Relaxed structures from a DFT study of Sb on Ti's site in SrTiO3 (Pm-3m)

They can include metastable forms and reference structures, such as a clean host or a free molecule. Learned potentials proposed many of the starting structures, and made any amorphous part.

A periodic cell (36 O, 12 Sr and 12 Ti atoms), relaxed in DD-RSH-CAM:
60
Lattice="3.9067 7.8133 3.9067 3.9067 3.9067 -7.8133 -3.9067 7.8133 -3.9067" pbc="T T T"
Ti 1.94 13.672 -9.77
Ti 1.96 9.76 -9.744
O 1.941 11.716 -9.743
O 1.98 5.896 -7.808
O 1.929 9.729 -7.832
O -1.929 9.801 -7.805
Sr -0.001 11.727 -7.82
Sr 3.893 11.727 -7.819
O 1.98 13.702 -7.819
Sr 3.892 15.622 -7.818
Ti 1.935 5.868 -5.88
Ti -1.96 9.765 -5.877
O 3.914 9.75 -5.892
O 1.973 11.714 -5.904
O -0.003 13.652 -5.887
O 3.903 17.564 -5.889
O 3.913 5.875 -5.836
O 1.943 7.815 -5.83
O 0.01 9.783 -5.841
Ti 1.94 9.768 -5.843
O 5.846 11.72 -5.821
Ti 1.954 13.673 -5.847
O 3.91 13.688 -5.837
O 1.936 15.625 -5.83
Sr 0.006 3.907 -3.914
O 1.929 5.826 -3.899
O -1.924 5.892 -3.926
Sr -0.019 7.813 -3.906
Sr 3.915 7.811 -3.913
O -1.973 9.735 -3.905
O 5.833 9.737 -3.898
O 1.983 9.798 -3.917
Sr -0.016 11.718 -3.907
Sr 3.902 11.723 -3.909
O 1.931 13.639 -3.921
Sr 3.892 15.623 -3.908
Ti 1.958 5.864 -1.978
O 1.969 7.809 -1.987
O 0.011 9.75 -1.982
Ti 1.952 9.763 -1.954
Ti 5.868 9.772 -1.98
O -1.932 11.723 -1.984
O 5.875 11.72 -1.982
O 3.918 13.662 -1.983
O 1.975 15.63 -1.99
O 1.938 3.906 -1.918
O -0.002 5.872 -1.932
O 3.898 9.782 -1.924
O 1.943 11.721 -1.926
O 0.009 13.693 -1.932
Ti 1.931 13.665 -1.931
Sr 0 0.003 -0.004
Sr 0.004 3.901 -0.006
O 1.98 5.893 0.008
Sr 3.917 7.813 -0.011
O 1.93 9.731 0.002
Ti 1.935 5.866 1.926
Ti 1.952 9.767 1.939
O 3.905 9.751 1.933
O 1.97 11.719 1.912

A periodic cell (36 O, 1 Sb, 12 Sr and 11 Ti atoms, net moment 1 μB), relaxed in HSE06:
60
Lattice="3.9067 7.8133 3.9067 3.9067 3.9067 -7.8133 -3.9067 7.8133 -3.9067" pbc="T T T"
Sb 1.943 13.674 -9.762
Ti 1.952 9.723 -9.727
O 1.911 11.721 -9.688
O 1.992 5.903 -7.795
Sr 3.866 7.823 -7.847
O 1.906 9.71 -7.836
Sr -0.042 11.698 -7.786
Sr 3.9 11.692 -7.791
O 2.016 13.757 -7.813
Sr 3.908 15.647 -7.782
Ti 1.887 5.867 -5.888
O 3.91 9.735 -5.921
Ti -1.975 9.761 -5.918
O 1.982 11.731 -5.935
O -0.005 13.626 -5.904
O 3.893 17.55 -5.901
O 3.9 5.896 -5.793
O 1.919 7.806 -5.818
O -0.005 9.799 -5.832
Ti 1.928 9.77 -5.818
O 5.808 11.701 -5.785
Ti 1.946 13.672 -5.8
O 3.895 13.704 -5.789
O 1.915 15.629 -5.802
O 2.004 9.822 -3.968
O 1.975 2.011 -3.899
O 1.892 5.786 -3.917
O -1.929 5.936 -3.899
Sr -0.004 7.783 -3.941
Sr 3.87 7.834 -3.883
O -2.018 9.695 -3.899
O 5.808 9.701 -3.901
Sr -0.006 11.741 -3.945
Sr 3.887 11.73 -3.897
Sr 7.776 11.71 -3.932
O 1.893 13.629 -3.925
Sr 3.887 15.626 -3.893
Ti 1.946 5.881 -1.988
O 1.971 7.748 -2.007
O -0.013 9.727 -2.01
Ti 5.864 9.771 -1.999
O -1.913 11.721 -2.017
O 5.872 11.712 -2.011
O 3.906 13.666 -1.997
O 1.977 15.647 -2.016
O 1.916 3.882 -1.892
O -0.018 5.867 -1.912
Ti 1.976 9.767 -1.949
O 3.909 9.787 -1.905
O 1.923 11.786 -1.897
Ti 1.9 13.649 -1.905
O -0.013 13.725 -1.908
O 1.991 5.907 0.017
Sr 3.91 7.819 -0.016
Sr 3.909 11.721 -0.005
O 1.888 9.708 0.064
Ti 1.917 5.9 1.914
O 3.886 9.736 1.919
Ti 1.935 9.761 1.92
O 1.963 11.731 1.907
